Relaxed structures: WMoN2

Films of WMoN2 with (11-20) faces were cut to different thicknesses. Each has the bulk's composition, and bare surfaces. Indices refer to the conventional cell of the ordered crystal (P63/mmc). The in-plane lattice was held at the bulk's, and all atoms relaxed.

The (11-20) surface of WMoN2 (P63/mmc), 4.3 Å film, relaxed in PBE (Quantum ESPRESSO):
24
Lattice="11.4763 0 0 0 4.9601 0 0 0 15.8664" pbc="T T F"
N 7.164 0.892 6.571
N 10.051 0.892 6.571
N 1.426 4.068 6.571
N 4.312 4.068 6.571
W 8.607 2.32 6.661
Mo 0 2.48 6.702
Mo 5.738 2.48 6.702
W 2.869 2.64 6.661
Mo 0 0 7.933
Mo 5.738 0 7.933
W 8.607 0.014 7.933
N 1.473 1.57 7.933
N 4.265 1.57 7.933
N 7.211 3.39 7.933
N 10.003 3.39 7.933
W 2.869 4.946 7.933
W 8.607 2.32 9.205
Mo 0 2.48 9.164
Mo 5.738 2.48 9.164
W 2.869 2.64 9.205
N 7.164 0.892 9.295
N 10.051 0.892 9.295
N 1.426 4.068 9.295
N 4.312 4.068 9.295

The (11-20) surface of WMoN2 (P63/mmc), 5.7 Å film, relaxed in PBE (Quantum ESPRESSO):
32
Lattice="11.4763 0 0 0 4.9601 0 0 0 17.2996" pbc="T T F"
N 7.158 0.922 6.597
N 10.056 0.922 6.597
W 8.607 2.382 6.64
W 2.869 2.578 6.64
N 1.42 4.038 6.597
N 4.318 4.038 6.597
Mo 0 2.48 6.784
Mo 5.738 2.48 6.784
Mo 0 0 7.867
Mo 5.738 0 7.867
W 8.607 0.064 7.884
N 1.544 1.576 7.886
N 4.194 1.576 7.886
N 7.282 3.385 7.886
N 9.932 3.385 7.886
W 2.869 4.896 7.884
N 7.282 0.905 9.413
N 9.932 0.905 9.413
W 2.869 2.416 9.416
Mo 0 2.48 9.433
Mo 5.738 2.48 9.433
W 8.607 2.544 9.416
N 1.544 4.056 9.413
N 4.194 4.056 9.413
Mo 0 0 10.516
Mo 5.738 0 10.516
W 2.869 0.098 10.66
N 1.42 1.558 10.703
N 4.318 1.558 10.703
N 7.158 3.402 10.703
N 10.056 3.402 10.703
W 8.607 4.862 10.66

The (11-20) surface of WMoN2 (P63/mmc), 7.2 Å film, relaxed in PBE (Quantum ESPRESSO):
40
Lattice="11.4763 0 0 0 4.9601 0 0 0 18.7328" pbc="T T F"
N 7.169 0.907 6.571
N 10.046 0.907 6.571
W 8.607 2.358 6.612
W 2.869 2.602 6.612
N 1.431 4.053 6.571
N 4.308 4.053 6.571
Mo 0 2.48 6.705
Mo 5.738 2.48 6.705
Mo 0 0 7.846
Mo 5.738 0 7.846
W 8.607 0.024 7.873
N 1.524 1.62 7.915
N 4.215 1.62 7.915
N 7.262 3.34 7.915
N 9.953 3.34 7.915
W 2.869 4.936 7.873
N 7.26 0.84 9.366
N 9.955 0.84 9.366
W 2.869 2.437 9.366
Mo 0 2.48 9.366
Mo 5.738 2.48 9.366
W 8.607 2.523 9.366
N 1.522 4.12 9.366
N 4.217 4.12 9.366
N 1.524 1.62 10.818
N 4.215 1.62 10.818
N 7.262 3.34 10.818
N 9.953 3.34 10.818
Mo 0 0 10.887
Mo 5.738 0 10.887
W 8.607 0.024 10.86
W 2.869 4.936 10.86
Mo 0 2.48 12.028
Mo 5.738 2.48 12.028
W 8.607 2.358 12.12
W 2.869 2.602 12.12
N 7.169 0.907 12.162
N 10.046 0.907 12.162
N 1.431 4.053 12.162
N 4.308 4.053 12.162
